Crystal record: Na4CoP2O8 (P-1)

The starting structure is that of Na4CuAs2O8 (P-1), with Cu replaced by Co, and As replaced by P.

VASP relaxed the atoms and the lattice in PBE+U, with PBE PAW potentials (O, Na_pv, P, Co), a 520 eV cutoff, Gaussian smearing of 0.05 eV, U = 3.32 eV on Co d and 5×4×3 k-points along the computed cell's own vectors. r2SCAN was run once at that geometry, with no U, from the same starting spins. The spins are collinear and spin–orbit coupling is left out, so no moment has an orbital part. An atom's moment is the part within a sphere round it, so the atoms' moments needn't add up to the cell's. In a test, such moments on V to Ni lay typically 0.2 to 0.4 μB from measured ordered moments.

Computing times, on virtual CPUs of a shared Intel Xeon server
Method | k-points | Work | Runs | Total CPU time
PBE+U (VASP) | 5×4×3 | 1 cell of 15 atoms, relaxed | 2 | 31 min
r2SCAN (VASP) | 5×4×3 | 1 cell of 15 atoms, fixed geometry | 1 | 28 min
A total includes any relaxation, mostly from another method's geometry, and further runs for band edges, spin states, other properties or references, whose cells and meshes can differ.

The PBE+U formation energy is against the pure elements, each relaxed by the same method but with no U on Co. It includes the fitted corrections of Wang et al. (2021) that the Materials Project uses: −0.687 eV for each O and −1.638 eV for each Co. In a test on known compounds, such values lay typically 0.05 eV per atom from measured enthalpies, and over 0.18 in one case of ten. It doesn't show whether the crystal is stable against other compounds.

The crystal is triclinic (P-1). Its 15-atom cell in POSCAR format:
Na4CoP2O8
1.0
4.897 0.2235 0.0011
-1.3559 5.4008 -0.1959
-0.1447 -1.2506 6.9798
O Na P Co
8 4 2 1
Direct
0.7158 0.2886 0.4749
0.3246 0.1466 0.2154
0.1793 0.6803 0.8727
0.6754 0.8534 0.7846
0.8207 0.3197 0.1273
0.7197 0.8984 0.2119
0.2803 0.1016 0.7881
0.2842 0.7114 0.5251
0.278 0.5924 0.1744
0.722 0.4076 0.8256
0.1961 0.2779 0.5281
0.8039 0.7221 0.4719
0.3578 0.837 0.741
0.6422 0.163 0.259
0 0 0

Spin moments in μB, in the same order of atoms:
PBE+U: 0.01 0.03 0.03 0.03 0.03 0.03 0.03 0.01 0.00 0.00 0.00 0.00 0.00 0.00 2.73
r2SCAN: 0.01 0.04 0.04 0.04 0.04 0.04 0.04 0.01 0.00 0.00 0.00 0.00 0.00 0.00 2.70

Property | Method and value
Net spin moment of the 15-atom cell | PBE+U gives 3.00 μB, r2SCAN gives 3.00 μB
Formation energy | PBE+U gives −2.448 eV/atom
Volume | PBE+U gives 12.37 Å³ per atom

In PBE+U the state given has parallel spins, and a gap at the computed k-points. Its spins started with sizes of 4 μB on Co. The crystal was relaxed from a start with parallel spins. No other order was tried, so the true one is left open. The relaxation kept the symmetry of the atoms and their starting spins. Any distortions of under 0.02 Å were then averaged out.